Relaxed structures: VW2

Films of VW2 with (001) faces were cut to different thicknesses. Each has the bulk's composition, and bare surfaces. Indices refer to the conventional cell of the ordered crystal (Fmmm). On the cubic axes of the simpler crystal in which V and W aren't told apart, (001) is of the type {110}. The in-plane lattice was held at the bulk's, and all atoms relaxed.

The (001) surface of VW2 (Fmmm), 6.5 Å film, relaxed in PBEsol (VASP):
3
Lattice="2.7019 0 0 -0.9263 2.5381 0 0 0 17.242" pbc="T T F"
W 0.888 1.269 6.555
V 0 0 8.621
W 0.888 1.269 10.687

The (001) surface of VW2 (Fmmm), 13.0 Å film, relaxed in PBEsol (VASP):
6
Lattice="2.7019 0 0 -0.9263 2.5381 0 0 0 23.7284" pbc="T T F"
W 0.888 1.269 6.569
V 0 0 8.604
W 0.888 1.269 10.747
W 0 0 12.981
V 0.888 1.269 15.125
W 0 0 17.159

The (001) surface of VW2 (Fmmm), 19.5 Å film, relaxed in PBEsol (VASP):
9
Lattice="2.7019 0 0 -0.9263 2.5381 0 0 0 30.2148" pbc="T T F"
W 0.888 1.269 6.565
V 0 0 8.601
W 0.888 1.269 10.741
W 0 0 12.982
V 0.888 1.269 15.107
W 0 0 17.233
W 0.888 1.269 19.474
V 0 0 21.613
W 0.888 1.269 23.65
